Crystal record: Mn2AlGaGe2 (Imma)

Mn2AlGaGe2 was modelled from MnGaGe (P4/nmm) by replacing 50% of the Ga by Al in an ordered pattern.

How was it computed?
Structure relaxed by r2SCAN in a DFT program. Relaxed separately: the hybrid HSE06 and PBEsol.

Computing times, on virtual CPUs of a shared AMD EPYC server
Method | k-points | One run
r2SCAN | 6×6×6 | 2.6 min on 1 CPU
PBEsol | 6×6×6 | 94 s on 1 CPU
r2SCAN (second run) | 6×6×6 | 98 s on 1 CPU
HSE06 | 6×6×6 | 89 s on 16 CPUs
PBEsol+DMFT (w2dynamics) | 6×6×6 | not given
One run is the wall time to compute the 12-atom cell from scratch, at fixed geometry with those k-points, plus any analysis of its bands, orbitals and charges, which differs between methods. DMFT's k-points and times are for primitive cells, which can have fewer atoms, and one run covers its bands and all the iterations of its loop.

r2SCAN tends to overstate a metal's moments. The formation energy's elemental references include antiferromagnetic fcc Mn. HSE06 tends to make a metal's bands too wide and its moments too large, so a GGA is often nearer to measurement. The density of states is a broadened average over interpolated bands, and can be 20% or more from the value at the Fermi level itself. Bulk Mn2AlGaGe2 was computed with parallel spins. At its relaxed geometry under PBEsol, the lower of two antiparallel starts ends within 15 meV per magnetic atom, so the true order is left open. That test may not hold for r2SCAN, which finds much larger moments.

Where are the atoms?
Orthorhombic, Imma (No. 74), with a = 5.499 Å, b = 5.504 Å, c = 11.875 Å
Mn 8f (0.250, 0, 0)
Al 4e (0, 3/4, 0.1489)
Ga 4e (0, 1/4, 0.3505)
Ge 4e (0, 1/4, 0.6416), 4e (0, 1/4, 0.1414)

What does the calculation predict?
Formation energy (eV/atom): r2SCAN gives −0.158, PBEsol gives −0.193
Spin moment per atom (μB): r2SCAN gives 0.80, HSE06 gives 1.24, PBEsol gives 0.55
Volume per atom (Å³): r2SCAN gives 14.97, PBEsol gives 14.39
Bulk modulus (GPa): r2SCAN gives 95, PBEsol gives 137
Density of states within 0.4 eV of E_F (states/eV per atom): r2SCAN gives 0.38, HSE06 gives 0.27, PBEsol gives 0.55
Shear modulus (GPa): r2SCAN gives 68, PBEsol gives 66

It has no band gap in r2SCAN, and the states at the Fermi level are mainly Mn d. It has none in HSE06 either. Dynamical mean-field theory (PBEsol+DMFT in w2dynamics; U = 6 eV and J = 0.76 eV on Mn d) describes the paramagnet at 600 K. Such results depend on U and J. The paramagnet is a bad metal, in which d electrons of Mn scatter too strongly to form quasiparticles, so it has no mass enhancement. It has unscreened d moments of up to 2.2 μB.

What is known of its stability?
At 0 K, PBEsol finds no imaginary vibration at the zone centre. Its r2SCAN energy of mixing from MnGaGe and MnAlGe in the P4/nmm structure is +7 meV/atom.